Relaxed structures: CsPbBr3

A uniaxial stress strained CsPbBr3 along [001]. Positive strain is tensile. The atoms and the rest of the lattice relaxed, so that the only stress is the imposed one.

CsPbBr3 (Pnma), -2% uniaxial strain along [001], relaxed in r2SCAN (VASP):
{"group": "Pnma", "cell": {"a": 9.942, "b": 4.626, "c": 16.604}, "sites": [["Br", "4c", 0.0253, 0.75, 0.387], ["Br", "4c", 0.1651, 0.75, 0.9989], ["Br", "4c", 0.1985, 0.25, 0.2136], ["Cs", "4c", 0.0851, 0.25, 0.8286], ["Pb", "4c", 0.164, 0.75, 0.5622]]}

CsPbBr3 (Pnma), -2% uniaxial strain along [001], relaxed in PBEsol (Quantum ESPRESSO):
{"group": "Pnma", "cell": {"a": 9.776, "b": 4.557, "c": 16.314}, "sites": [["Br", "4c", 0.0267, 0.75, 0.3868], ["Br", "4c", 0.1623, 0.75, 0.9985], ["Br", "4c", 0.1979, 0.25, 0.216], ["Cs", "4c", 0.0832, 0.25, 0.828], ["Pb", "4c", 0.1644, 0.75, 0.562]]}

CsPbBr3 (Pnma), +1% uniaxial strain along [001], relaxed in r2SCAN (VASP):
{"group": "Pnma", "cell": {"a": 9.811, "b": 4.603, "c": 17.112}, "sites": [["Br", "4c", 0.0289, 0.75, 0.3882], ["Br", "4c", 0.1637, 0.75, 0.9993], ["Br", "4c", 0.1993, 0.25, 0.2097], ["Cs", "4c", 0.0885, 0.25, 0.8281], ["Pb", "4c", 0.1637, 0.75, 0.5615]]}

CsPbBr3 (Pnma), +1% uniaxial strain along [001], relaxed in PBEsol (Quantum ESPRESSO):
{"group": "Pnma", "cell": {"a": 9.641, "b": 4.536, "c": 16.814}, "sites": [["Br", "4c", 0.0306, 0.75, 0.3884], ["Br", "4c", 0.1607, 0.75, 0.9989], ["Br", "4c", 0.1987, 0.25, 0.2121], ["Cs", "4c", 0.0865, 0.25, 0.8275], ["Pb", "4c", 0.1642, 0.75, 0.5612]]}

CsPbBr3 (Pnma), +2% uniaxial strain along [001], relaxed in r2SCAN (VASP):
{"group": "Pnma", "cell": {"a": 9.774, "b": 4.595, "c": 17.282}, "sites": [["Br", "4c", 0.0301, 0.75, 0.3888], ["Br", "4c", 0.1633, 0.75, 0.9996], ["Br", "4c", 0.1999, 0.25, 0.2086], ["Cs", "4c", 0.0892, 0.25, 0.8282], ["Pb", "4c", 0.1636, 0.75, 0.5614]]}

CsPbBr3 (Pnma), +2% uniaxial strain along [001], relaxed in PBEsol (Quantum ESPRESSO):
{"group": "Pnma", "cell": {"a": 9.605, "b": 4.53, "c": 16.98}, "sites": [["Br", "4c", 0.032, 0.75, 0.3891], ["Br", "4c", 0.1603, 0.75, 0.9992], ["Br", "4c", 0.1994, 0.25, 0.211], ["Cs", "4c", 0.0871, 0.25, 0.8275], ["Pb", "4c", 0.1641, 0.75, 0.561]]}

CsPbBr3 (Pnma), +2% uniaxial strain along [001], other dimensions held, relaxed in r2SCAN (VASP):
{"group": "Pnma", "cell": {"a": 9.85, "b": 4.611, "c": 17.282}, "sites": [["Br", "4c", 0.0285, 0.75, 0.3894], ["Br", "4c", 0.1641, 0.75, 0.9994], ["Br", "4c", 0.2004, 0.25, 0.2084], ["Cs", "4c", 0.0886, 0.25, 0.828], ["Pb", "4c", 0.1639, 0.75, 0.561]]}

CsPbBr3 (Pnma), +2% uniaxial strain along [001], other dimensions held, relaxed in PBEsol (Quantum ESPRESSO):
{"group": "Pnma", "cell": {"a": 9.68, "b": 4.543, "c": 16.98}, "sites": [["Br", "4c", 0.0303, 0.75, 0.3896], ["Br", "4c", 0.161, 0.75, 0.9991], ["Br", "4c", 0.2, 0.25, 0.2108], ["Cs", "4c", 0.0863, 0.25, 0.8272], ["Pb", "4c", 0.1643, 0.75, 0.5607]]}
